Relaxed structures: Zr3Sn

The amount of Ge in Zr3Sn was varied, by putting it in place of one Sn atom in cells of 32 and 16 atoms. In each cell the atoms and the lattice relaxed.

Zr3Sn (Pm-3n), relaxed in vdW-DF-cx (SIESTA):
{"group": "Pm-3n", "cell": {"a": 5.593}, "sites": [["Sn", "2a", 0, 0, 0], ["Zr", "6c", 0, 0.5, 0.25]]}

Ge substituting for Sn in Zr3Sn (Pm-3n), 12.5% Ge, relaxed in r2SCAN (VASP):
{"group": "Im-3", "cell": {"a": 11.232}, "sites": [["Ge", "2a", 0, 0, 0], ["Sn", "6b", 0, 0, 0.5], ["Sn", "8c", 0.25, 0.25, 0.25], ["Zr", "24g", 0, 0.2445, 0.1234], ["Zr", "24g", 0, 0.2503, 0.3743]]}

Ge substituting for Sn in Zr3Sn (Pm-3n), 12.5% Ge, relaxed in PBEsol (VASP):
{"group": "Im-3", "cell": {"a": 11.097}, "sites": [["Ge", "2a", 0, 0, 0], ["Sn", "6b", 0, 0, 0.5], ["Sn", "8c", 0.25, 0.25, 0.25], ["Zr", "24g", 0, 0.2449, 0.1233], ["Zr", "24g", 0, 0.2504, 0.3743]]}

Ge substituting for Sn in Zr3Sn (Pm-3n), 25% Ge, relaxed in r2SCAN (VASP):
{"group": "Fm-3", "cell": {"a": 11.197}, "sites": [["Ge", "4b", 0, 0, 0.5], ["Sn", "4a", 0, 0, 0], ["Sn", "8c", 0.25, 0.25, 0.25], ["Zr", "48h", 0, 0.2424, 0.3758]]}

Ge substituting for Sn in Zr3Sn (Pm-3n), 25% Ge, relaxed in PBEsol (VASP):
{"group": "Fm-3", "cell": {"a": 11.064}, "sites": [["Ge", "4b", 0, 0, 0.5], ["Sn", "4a", 0, 0, 0], ["Sn", "8c", 0.25, 0.25, 0.25], ["Zr", "48h", 0, 0.2427, 0.3758]]}

Ge substituting for Sn in Zr3Sn (Pm-3n), 25% Ge, relaxed in vdW-DF-cx (SIESTA):
{"group": "Fm-3", "cell": {"a": 11.112}, "sites": [["Ge", "4b", 0, 0, 0.5], ["Sn", "4a", 0, 0, 0], ["Sn", "8c", 0.25, 0.25, 0.25], ["Zr", "48h", 0, 0.2434, 0.3758]]}
